Relaxed structures: InN

Films of InN with (110) faces were cut to different thicknesses. Each has the bulk's composition, and bare surfaces. The in-plane lattice was held at the bulk's, and all atoms relaxed.

The (110) surface of InN (F-43m), 3.5 Å film, relaxed in PBEsol (Quantum ESPRESSO):
4
Lattice="3.52 0 0 0 4.978 0 0 0 14.7639" pbc="T T F"
N 0 3.593 6.48
In 1.76 2.629 6.857
In 0 0.14 7.907
N 1.76 1.104 8.284
